Crystal record: MgPt5Pd2 (I4/mmm)

The starting structure is a calculated one from the Alexandria database (agm005864771).

Method
The geometry is from r2SCAN (our DFT code, 500 eV cutoff) under symmetry constraints. Single-point runs followed with the hybrid HSE06 (our DFT code). Values from PBEsol (our DFT code) and the machine-learned potential SevenNet-0 follow a separate relaxation.

Computing times, on virtual CPUs of a shared AMD EPYC server
Method | k-points | One run
r2SCAN (our DFT code) | 9×9×9 | 56 s on 1 CPU
r2SCAN (VASP) | 9×9×9 | not given
PBEsol (our DFT code) | 9×9×9 | 42 s on 1 CPU
r2SCAN+SOC (our DFT code) | 9×9×9 | 86 s on 2 CPUs
HSE06 (our DFT code) | 9×9×9 | 48 s on 16 CPUs
HSE12 (our DFT code) | 9×9×9 | 46 s on 16 CPUs
SevenNet-0 | n/a | under 1 s on 1 CPU
One run is the wall time to compute the 8-atom cell from scratch, at fixed geometry with those k-points, plus any analysis of its bands, orbitals and charges, which differs between methods.

HSE06 tends to make a metal's bands too wide and its moments too large, so a GGA is often nearer to measurement. The density of states is a broadened average over interpolated bands, and can be 20% or more from the value at the Fermi level itself.

Properties
Property | r2SCAN | HSE06 | PBEsol | SevenNet-0
Formation energy (eV/atom) | −0.352 | n/a | −0.316 | −0.299
Volume per atom (Å³) | 15.11 | n/a | 14.84 | 15.66
Bulk modulus (GPa) | n/a | n/a | 229 | 185
Density of states at E_F (states/eV per atom) | 0.95 | 0.68 | 1.01 | n/a
Shear modulus (GPa) | n/a | n/a | 90 | 44
Debye temperature from elasticity (K) | n/a | n/a | 313 | 221
Highest phonon at Γ (cm⁻¹) | n/a | n/a | 299 | 229

It has no band gap in r2SCAN, and the states at the Fermi level are mainly Pt d and Pd d. It has none in HSE06 or HSE12 either. The force field EAM disagrees on the highest TO phonon at Γ, giving 384 cm⁻¹.

Stability
At 0 K, PBEsol finds no imaginary vibration at the zone centre.

Structure
data_MgPt5Pd2
_symmetry_space_group_name_H-M 'I4/mmm'
_symmetry_Int_Tables_number 139
_cell_length_a 3.91
_cell_length_b 3.91
_cell_length_c 15.809
_cell_angle_alpha 90
_cell_angle_beta 90
_cell_angle_gamma 90
loop_
_atom_site_label
_atom_site_fract_x
_atom_site_fract_y
_atom_site_fract_z
Mg1 0 0 0
Pd1 0 0 0.2539
Pt1 0 0 0.5
Pt2 0 0.5 0.1231